Mg3MnSi2O8 (P21/c)

The starting structure is that of Mg3FeSi2O8 (P21/c), with Fe replaced by Mn.

VASP relaxed the atoms and the lattice in PBE+U, with PBE PAW potentials (O, Mg, Si, Mn_pv), a 520 eV cutoff, Gaussian smearing of 0.05 eV, U = 3.9 eV on Mn d and 6×2×4 k-points along the computed cell's own vectors. r2SCAN was run once at that geometry, with no U, from the same starting spins. The spins are collinear and spin–orbit coupling is left out, so no moment has an orbital part. An atom's moment is the part within a sphere round it, so the atoms' moments needn't add up to the cell's. In a test, such moments on V to Ni lay typically 0.2 to 0.4 μB from measured ordered moments. In a test, a search of spin orders like the one below ended with antiparallel spins for three in four known antiferromagnets, and with parallel ones for seven in eight ferromagnets.

Computing times, on virtual CPUs of a shared Intel Xeon server
Method | k-points | Work | Runs | Total CPU time
PBE+U (VASP) | 6×2×4 | 1 cell of 28 atoms, relaxed | 3 | 86 min
r2SCAN (VASP) | 6×2×4 | 1 cell of 28 atoms, fixed geometry | 1 | 63 min
A total includes any relaxation, mostly from another method's geometry, and further runs for band edges, spin states, other properties or references, whose cells and meshes can differ.

The PBE+U formation energy is against the pure elements, each relaxed by the same method but with no U on Mn. It includes the fitted corrections of Wang et al. (2021) that the Materials Project uses: −0.687 eV for each O and −1.668 eV for each Mn. In a test on known compounds, such values lay typically 0.05 eV per atom from measured enthalpies, and over 0.18 in one case of ten. It doesn't show whether the crystal is stable against other compounds.

Net spin moment of the 28-atom cell: PBE+U gives 10.00 μB, r2SCAN gives 9.99 μB
Formation energy: PBE+U gives −3.063 eV/atom
Volume: PBE+U gives 10.99 Å³ per atom

In PBE+U the state given has parallel spins, and a gap at the computed k-points. Its spins started with sizes of 5 μB on Mn. The crystal was first relaxed from a start with parallel spins, and one other pattern of signs was then tried at that geometry. The first state is the one given. The other had antiparallel spins that cancel, and lay within 1 meV per atom of Mn of it, above or below. So small a difference leaves the true order open. The relaxation kept the symmetry of the atoms and their starting spins. Any distortions of under 0.02 Å were then averaged out.

The crystal is monoclinic (P21/c). Its 28-atom cell in fractional coordinates:
a, b, c = 4.854, 10.368, 7.774 Å; α, β, γ = 90°, 128.16°, 90°
O 0.5275 0.5965 0.2613
O 0.4725 0.0965 0.2387
O 0.4725 0.4035 0.7387
O 0.5275 0.9035 0.7613
O 0.9526 0.9489 0.2426
O 0.0474 0.4489 0.2574
O 0.0474 0.0511 0.7574
O 0.9526 0.5511 0.7426
O 0.8321 0.6678 0.0437
O 0.1679 0.1678 0.4563
O 0.7515 0.3359 0.527
O 0.2485 0.8359 0.973
O 0.1679 0.3322 0.9563
O 0.8321 0.8322 0.5437
O 0.2485 0.6641 0.473
O 0.7515 0.1641 0.027
Mg 0 0.5 0.5
Mg 0 0 0
Mg 0.7468 0.7778 0.2545
Mg 0.2532 0.2778 0.2455
Mg 0.2532 0.2222 0.7455
Mg 0.7468 0.7222 0.7545
Si 0.1877 0.5968 0.2586
Si 0.8123 0.0968 0.2414
Si 0.8123 0.4032 0.7414
Si 0.1877 0.9032 0.7586
Mn 0.5 0.5 0
Mn 0.5 0 0.5

Spin moments in μB, in the same order of atoms:
PBE+U: 0.02 0.02 0.02 0.02 0.02 0.02 0.02 0.02 0.02 0.02 0.00 0.00 0.02 0.02 0.00 0.00 0.00 0.00 0.00 0.00 0.00 0.00 0.00 0.00 0.00 0.00 4.62 4.62
r2SCAN: 0.03 0.03 0.03 0.03 0.03 0.03 0.03 0.03 0.03 0.03 0.00 0.00 0.03 0.03 0.00 0.00 0.00 0.00 0.00 0.00 0.00 0.00 0.00 0.00 0.00 0.00 4.55 4.55